Relaxed structures: Ti3InN

In Ti3InN, one Ti atom in 21 was replaced by Nb, W or Pb. All runs used one cell of 35 atoms, in which the atoms and the lattice relaxed.

Ti3InN (R-3m), relaxed in SOGGA (VASP):
{"group": "R-3m", "cell": {"a": 5.877, "c": 7.129}, "sites": [["In", "3a", 0, 0, 0], ["N", "3b", 0, 0, 0.5], ["Ti", "9e", 0, 0.5, 0]]}

Nb substituting for Ti in Ti3InN (R-3m), 1 in 21, relaxed in PBEsol (our DFT code):
35
Lattice="4.2304 -4.1011 -4.1142 4.235 -0.0053 8.2389 -8.4782 -4.1258 0.0066" pbc="T T T"
Nb -4.245 -6.173 -2.051
Ti -2.139 -4.117 -2.051
Ti 2.127 -4.104 -2.057
N -2.044 -6.17 -2.048
Ti 0.026 -6.166 -2.043
Ti -2.134 -6.17 0.008
Ti 2.11 -6.165 0.013
In -4.241 -4.105 0.024
In -0.004 -4.111 0.005
In 4.23 -4.121 0.02
Ti -2.121 -2.06 0.003
Ti 2.129 -2.055 -0.007
N -2.128 -6.176 2.069
Ti -0.012 -6.17 2.068
N 2.102 -6.172 2.077
Ti -6.372 -4.122 2.071
Ti -2.119 -4.119 2.069
Ti 2.112 -4.113 2.065
Ti 6.343 -4.107 2.061
N -2.102 -2.06 2.064
Ti 0.007 -2.057 2.061
N 2.121 -2.054 2.054
Ti 4.235 -2.056 2.063
Ti -2.121 -6.182 4.129
Ti 2.094 -6.171 4.137
In -4.243 -4.125 4.126
In -0.007 -4.105 4.111
In 4.227 -4.115 4.126
Ti 2.114 -2.061 4.117
Ti -2.113 -4.128 6.181
Ti -0.014 -2.068 6.185
N 2.095 -2.065 6.181
Ti 4.197 -2.06 6.174
N 6.267 -2.056 6.179
In 4.234 -0.02 8.221

Nb substituting for Ti in Ti3InN (R-3m), 1 in 21, relaxed in SOGGA (VASP):
35
Lattice="4.2183 -4.0985 -4.1103 4.2222 -0.0034 8.2283 -8.4529 -4.1211 0.0058" pbc="T T T"
Ti 2.12 -4.102 -2.056
Nb -4.232 -6.167 -2.05
N -2.04 -6.164 -2.047
Ti 0.025 -6.161 -2.043
Ti -2.131 -4.112 -2.049
Ti -2.128 -6.164 0.006
Ti 2.103 -6.159 0.011
In -4.228 -4.101 0.021
In -0.004 -4.107 0.004
In 4.218 -4.117 0.017
Ti -2.115 -2.058 0.003
Ti 2.123 -2.053 -0.006
N -2.121 -6.169 2.065
Ti -0.012 -6.163 2.064
N 2.096 -6.165 2.072
Ti -6.352 -4.118 2.066
Ti -2.114 -4.115 2.066
Ti 2.106 -4.108 2.062
Ti 6.325 -4.102 2.058
N -2.096 -2.058 2.061
Ti 0.007 -2.054 2.057
N 2.115 -2.052 2.051
Ti 4.223 -2.054 2.059
Ti -2.114 -6.174 4.123
Ti 2.088 -6.163 4.13
In -4.23 -4.12 4.12
In -0.007 -4.1 4.106
In 4.215 -4.11 4.12
Ti 2.108 -2.058 4.112
Ti -2.108 -4.122 6.173
Ti -0.014 -2.064 6.176
N 2.089 -2.06 6.172
Ti 4.186 -2.056 6.166
N 6.251 -2.053 6.17
In 4.221 -0.017 8.212

Nb substituting for Ti in Ti3InN (R-3m), 1 in 21, relaxed in r2SCAN (our DFT code):
35
Lattice="4.3557 -4.1121 -4.1156 4.3546 0.0067 8.2236 -8.714 -4.1129 -0.0014" pbc="T T T"
Nb -4.358 -6.168 -2.059
N -2.096 -6.167 -2.061
Ti 0.026 -6.166 -2.057
Ti 2.186 -4.11 -2.058
Ti -2.187 -6.161 -0.009
Ti 2.168 -6.163 -0.002
In -4.356 -4.096 0.014
In -0.002 -4.108 0.002
In 4.354 -4.127 0.013
Ti -2.179 -2.056 -0.001
Ti 2.185 -2.051 -0.004
Ti -4.356 -6.171 2.038
Ti 6.528 -4.104 2.049
N -2.181 -6.165 2.052
Ti -0.006 -6.159 2.067
N 2.17 -6.164 2.053
Ti -6.544 -4.11 2.057
Ti -2.175 -4.113 2.057
Ti 2.176 -4.109 2.053
N -2.17 -2.057 2.056
N 2.183 -2.054 2.053
Ti 0.004 -2.038 2.062
Ti -2.174 -6.169 4.113
Ti 2.167 -6.166 4.11
In -4.359 -4.109 4.11
In -0.002 -4.09 4.093
In 4.355 -4.109 4.104
Ti 2.185 -2.054 4.108
Ti -2.173 -4.108 6.164
Ti 2.167 -4.107 6.164
Ti -0.007 -2.067 6.16
Ti 4.327 -2.051 6.163
N 6.449 -2.05 6.167
N 2.167 -2.048 6.165
In 4.352 -0.009 8.208

Nb substituting for Ti in Ti3InN (R-3m), 1 in 21, relaxed in HSE06 (our DFT code):
35
Lattice="4.3835 -4.0497 -4.0687 4.387 0.0106 8.1307 -8.8067 -4.1008 0.011" pbc="T T T"
Nb -4.417 -6.118 -2.025
N -2.149 -6.107 -2.027
Ti -0.003 -6.102 -2.034
Ti 2.196 -4.061 -2.036
Ti -2.224 -6.113 0.006
Ti 2.168 -6.096 0.003
In -4.411 -4.067 0.026
In -0.016 -4.07 0.006
In 4.378 -4.075 0.019
Ti -2.206 -2.042 0.003
Ti 2.202 -2.035 0.001
Ti -4.418 -6.126 2.021
N -2.224 -6.112 2.04
N 2.163 -6.095 2.033
Ti -6.624 -4.093 2.037
Ti -2.211 -4.079 2.035
Ti 2.18 -4.062 2.034
Ti 6.571 -4.045 2.034
N -2.203 -2.046 2.04
Ti -0.003 -2.02 2.036
N 2.197 -2.029 2.036
Ti -0.03 -6.098 2.059
Ti -2.224 -6.112 4.074
Ti 2.157 -6.089 4.068
In -4.415 -4.087 4.074
In 4.375 -4.054 4.063
In -0.019 -4.049 4.05
Ti 2.191 -2.028 4.066
Ti -2.207 -4.082 6.111
Ti 2.163 -4.063 6.104
Ti -0.021 -2.054 6.102
N 2.179 -2.028 6.098
Ti 4.362 -2.022 6.103
N 6.509 -2.017 6.096
In 4.386 -0.007 8.111

W substituting for Ti in Ti3InN (R-3m), 1 in 21, relaxed in PBEsol (our DFT code):
35
Lattice="4.0716 -4.2092 -4.1915 4.0743 0.0174 8.3675 -8.1442 -4.1987 -0.0105" pbc="T T T"
W -4.072 -6.304 -2.106
N -1.985 -6.296 -2.094
Ti -0.005 -6.263 -2.067
Ti 2.178 -4.209 -2.112
Ti -2.195 -6.278 -0.007
In -4.11 -4.157 0.035
In 0.005 -4.203 -0.033
In 4.076 -4.217 0.029
Ti -2.036 -2.1 -0.005
Ti 2.156 -2.109 -0.015
Ti 0.008 -6.309 1.981
Ti 0.009 -2.145 2.027
N -2.035 -6.295 2.078
N 2.034 -6.302 2.084
Ti -6.215 -4.185 2.104
Ti -2.058 -4.195 2.077
Ti 2.037 -4.195 2.083
Ti 6.131 -4.196 2.09
N -2.037 -2.094 2.085
N 2.04 -2.089 2.083
Ti 4.066 -2.082 2.185
In -0.002 -4.174 4.137
Ti -1.875 -6.312 4.163
Ti 1.917 -6.282 4.182
In -4.071 -4.19 4.174
In 4.069 -4.188 4.2
Ti -1.966 -2.086 4.174
Ti 1.968 -2.096 4.184
Ti -1.927 -4.195 6.243
Ti 4.078 -2.128 6.234
Ti 1.896 -4.182 6.278
N 2.039 -2.088 6.273
N 6.059 -2.095 6.261
Ti -0.007 -2.037 6.331
In 4.112 -0.025 8.323

W substituting for Ti in Ti3InN (R-3m), 1 in 21, relaxed in SOGGA (VASP):
35
Lattice="4.067 -4.1978 -4.1816 4.0686 0.0122 8.3519 -8.1339 -4.1892 -0.0075" pbc="T T T"
W -4.067 -6.288 -2.098
N -1.981 -6.28 -2.087
Ti -0.003 -6.249 -2.061
Ti 2.174 -4.199 -2.106
Ti -2.189 -6.264 -0.003
In 0.005 -4.195 -0.031
In 4.071 -4.207 0.03
In -4.105 -4.149 0.036
Ti -2.033 -2.095 -0.003
Ti 2.151 -2.105 -0.013
Ti 0.008 -6.296 1.982
Ti 0.009 -2.142 2.025
N -2.032 -6.282 2.078
N 2.032 -6.29 2.083
Ti -6.203 -4.178 2.104
Ti -2.054 -4.188 2.075
Ti 2.034 -4.188 2.082
Ti 6.123 -4.188 2.088
N -2.033 -2.091 2.083
N 2.037 -2.086 2.08
Ti 4.061 -2.08 2.182
In -0.002 -4.169 4.133
Ti -1.876 -6.301 4.159
Ti 1.918 -6.27 4.177
In -4.066 -4.183 4.169
In 4.064 -4.181 4.195
Ti -1.964 -2.084 4.168
Ti 1.966 -2.094 4.177
Ti -1.929 -4.189 6.234
Ti 4.072 -2.126 6.224
Ti 1.895 -4.176 6.269
N 2.035 -2.086 6.262
N 6.05 -2.095 6.251
Ti -0.007 -2.036 6.32
In 4.107 -0.028 8.309

W substituting for Ti in Ti3InN (R-3m), 1 in 21, relaxed in r2SCAN (our DFT code):
35
Lattice="4.0726 -4.3336 -4.2367 4.083 0.0949 8.3879 -8.1587 -4.2949 -0.0507" pbc="T T T"
W -4.083 -6.46 -2.168
N -1.982 -6.456 -2.151
Ti 2.208 -4.308 -2.166
Ti -0.006 -6.417 -2.105
Ti -2.247 -6.421 -0.064
In 0.01 -4.292 -0.079
In 4.071 -4.302 0.004
In -4.12 -4.243 0.022
Ti -2.04 -2.146 -0.024
Ti 2.194 -2.145 -0.04
Ti 0.006 -6.443 1.888
N -2.042 -6.413 2.026
N 2.026 -6.417 2.035
Ti -2.038 -4.264 2.039
Ti 0.016 -2.162 1.977
Ti -6.266 -4.261 2.068
Ti 2.037 -4.266 2.051
Ti 6.113 -4.267 2.063
N -2.035 -2.116 2.068
N 2.049 -2.114 2.068
Ti 4.069 -2.088 2.214
Ti -1.837 -6.405 4.116
Ti 1.881 -6.386 4.143
In -4.078 -4.246 4.144
In 0.004 -4.229 4.098
In 4.065 -4.239 4.182
Ti -1.915 -2.099 4.158
Ti 1.918 -2.098 4.182
Ti -1.89 -4.231 6.221
Ti 4.081 -2.114 6.208
Ti 1.867 -4.223 6.269
N 2.037 -2.081 6.271
N 6.056 -2.075 6.254
Ti -0.014 -2.036 6.362
In -4.036 -4.25 8.267

W substituting for Ti in Ti3InN (R-3m), 1 in 21, relaxed in HSE06 (our DFT code):
35
Lattice="4.0045 -4.3767 -4.2938 4.0153 0.1644 8.4328 -8.0229 -4.3034 -0.0859" pbc="T T T"
W -4.016 -6.491 -2.232
N -1.934 -6.487 -2.219
Ti 0.025 -6.451 -2.174
Ti 2.174 -4.317 -2.203
Ti -2.194 -6.429 -0.131
In 0.007 -4.3 -0.107
Ti 2.155 -2.141 -0.064
In -4.04 -4.251 -0.016
In 4.005 -4.31 -0.034
Ti -2.006 -2.15 -0.042
Ti -0.009 -6.443 1.871
N -2.008 -6.408 1.985
N 1.984 -6.416 1.997
Ti 2.003 -4.257 2.028
Ti 6.005 -4.263 2.028
Ti -6.16 -4.244 2.029
Ti -1.998 -4.25 2.027
Ti 0.017 -2.14 1.985
N -1.992 -2.096 2.07
N 2.023 -2.098 2.058
Ti 4.016 -2.07 2.184
Ti -1.822 -6.387 4.101
Ti 1.852 -6.372 4.12
In -4.01 -4.22 4.132
In 0.002 -4.204 4.089
In 4 -4.213 4.163
Ti -1.878 -2.068 4.178
Ti 1.88 -2.069 4.171
Ti -1.861 -4.196 6.235
Ti 3.982 -2.062 6.229
Ti 1.833 -4.196 6.259
N 1.995 -2.041 6.279
N 5.941 -2.026 6.275
Ti -0.015 -1.997 6.365
In 4.042 0.115 8.366

Pb substituting for Ti in Ti3InN (R-3m), 1 in 21, relaxed in PBEsol (our DFT code):
35
Lattice="4.3212 -4.1074 -4.1146 4.3341 0.007 8.2376 -8.6702 -4.1345 -0.0036" pbc="T T T"
Pb -4.344 -6.184 -2.06
N -1.73 -6.177 -2.058
Ti -2.205 -4.151 -2.063
Ti 2.187 -4.082 -2.053
Ti 0.205 -6.15 -2.022
Ti -2.175 -6.181 -0.011
In 0.005 -4.109 0.011
Ti -2.17 -2.063 -0.001
Ti 2.167 -2.026 -0.017
In -4.314 -4.089 0.056
In 4.322 -4.142 0.054
Ti -0.022 -6.17 2.044
Ti 0.051 -2.04 2.039
N 2.196 -2.046 2.046
N -2.177 -6.18 2.059
N 2.12 -6.18 2.075
Ti -6.494 -4.114 2.052
Ti -2.144 -4.129 2.07
Ti 2.158 -4.113 2.061
Ti 6.46 -4.097 2.052
N -2.037 -2.053 2.064
Ti 4.338 -2.057 2.077
Ti -2.179 -6.179 4.129
Ti 2.149 -6.201 4.138
In -4.338 -4.127 4.116
In -0.006 -4.084 4.067
In 4.311 -4.117 4.111
Ti -2.116 -2.057 4.133
Ti 2.111 -2.061 4.103
Ti 4.111 -2.076 6.143
Ti -2.182 -4.139 6.181
Ti -0.056 -2.078 6.197
N 2.032 -2.066 6.172
N 6.046 -2.049 6.18
In 4.309 -0.03 8.18

Pb substituting for Ti in Ti3InN (R-3m), 1 in 21, relaxed in SOGGA (VASP):
35
Lattice="4.3087 -4.1016 -4.1108 4.3201 0.0093 8.2261 -8.6457 -4.13 -0.0029" pbc="T T T"
Pb -4.332 -6.176 -2.058
N -1.729 -6.166 -2.055
Ti -2.198 -4.144 -2.061
Ti 2.18 -4.078 -2.051
Ti 0.204 -6.145 -2.02
Ti -2.175 -6.174 -0.011
In 0.006 -4.105 0.008
Ti -2.164 -2.06 -0.001
Ti 2.164 -2.02 -0.018
In -4.303 -4.085 0.055
In 4.305 -4.133 0.053
Ti -0.022 -6.167 2.038
Ti 0.051 -2.037 2.033
N 2.189 -2.041 2.042
N -2.172 -6.171 2.056
N 2.113 -6.172 2.072
Ti -6.484 -4.106 2.05
Ti -2.134 -4.123 2.063
Ti 2.151 -4.106 2.057
Ti 6.435 -4.09 2.051
N -2.031 -2.05 2.062
Ti 4.323 -2.046 2.076
Ti -2.169 -6.169 4.122
Ti 2.137 -6.193 4.132
In -4.326 -4.121 4.111
In -0.004 -4.08 4.061
In 4.296 -4.108 4.106
Ti -2.105 -2.061 4.128
Ti 2.098 -2.051 4.096
Ti 4.098 -2.067 6.134
Ti -2.169 -4.135 6.171
Ti -0.058 -2.074 6.191
N 2.024 -2.061 6.163
N 6.031 -2.047 6.169
In 4.296 -0.027 8.169

Pb substituting for Ti in Ti3InN (R-3m), 1 in 21, relaxed in r2SCAN (our DFT code):
35
Lattice="4.3871 -4.1137 -4.1335 4.4033 0.0143 8.2715 -8.8199 -4.1616 -0.0014" pbc="T T T"
Pb -4.425 -6.211 -2.068
N -1.745 -6.192 -2.075
Ti -2.247 -4.162 -2.075
Ti 2.217 -4.097 -2.059
Ti 0.187 -6.181 -2.029
Ti -2.234 -6.212 -0.018
In -4.39 -4.113 0.049
In -0.003 -4.122 0.011
In 4.383 -4.146 0.048
Ti -2.209 -2.073 0
Ti 2.211 -2.03 -0.013
Ti -0.035 -6.187 2.043
N -2.223 -6.203 2.068
N 2.146 -6.193 2.08
Ti -2.187 -4.156 2.071
Ti -6.625 -4.137 2.053
Ti 2.187 -4.123 2.069
Ti 6.56 -4.089 2.067
N -2.086 -2.073 2.075
Ti 0.043 -2.06 2.052
N 2.227 -2.052 2.058
Ti 4.408 -2.059 2.095
In -4.417 -4.147 4.135
In -0.01 -4.099 4.09
In 4.376 -4.123 4.127
Ti 2.143 -2.052 4.119
Ti -2.213 -6.195 4.155
Ti 2.162 -6.215 4.151
Ti -2.158 -2.079 4.152
Ti -2.209 -4.156 6.216
Ti -0.057 -2.071 6.219
N 2.072 -2.059 6.196
Ti 4.186 -2.064 6.167
N 6.118 -2.053 6.213
In 4.376 -0.018 8.222

Pb substituting for Ti in Ti3InN (R-3m), 1 in 21, relaxed in HSE06 (our DFT code):
35
Lattice="4.4054 -4.0709 -4.0845 4.4648 0.0202 8.2127 -8.8898 -4.1225 -0.0322" pbc="T T T"
Pb -4.469 -6.149 -2.067
N -1.768 -6.125 -2.072
Ti 0.145 -6.11 -2.005
Ti 2.241 -4.062 -2.035
Ti -2.267 -6.155 -0.025
In -4.426 -4.067 0.035
In -0.011 -4.073 0.011
Ti -2.227 -2.052 -0.008
Ti 2.244 -2.019 0.006
In 4.422 -4.103 0.062
N -2.237 -6.139 2.04
Ti -0.015 -6.113 2.004
Ti -6.678 -4.104 1.991
Ti -2.202 -4.119 2.031
Ti 0.023 -2.042 2.048
N 2.19 -6.119 2.054
Ti 2.208 -4.078 2.056
Ti 6.618 -4.037 2.08
N -2.139 -2.061 2.052
N 2.226 -2.036 2.058
Ti 4.432 -2.043 2.107
In -0.005 -4.052 4.05
Ti -2.206 -6.123 4.104
Ti 2.173 -6.136 4.105
In -4.439 -4.104 4.082
In 4.428 -4.082 4.1
Ti -2.172 -2.06 4.106
Ti 2.183 -2.024 4.09
Ti 2.176 -4.093 6.146
Ti -0.011 -2.043 6.148
N 2.15 -2.024 6.144
Ti 4.272 -2.046 6.117
Ti -2.2 -4.103 6.173
N 6.184 -2.03 6.184
In 4.437 -0.017 8.161
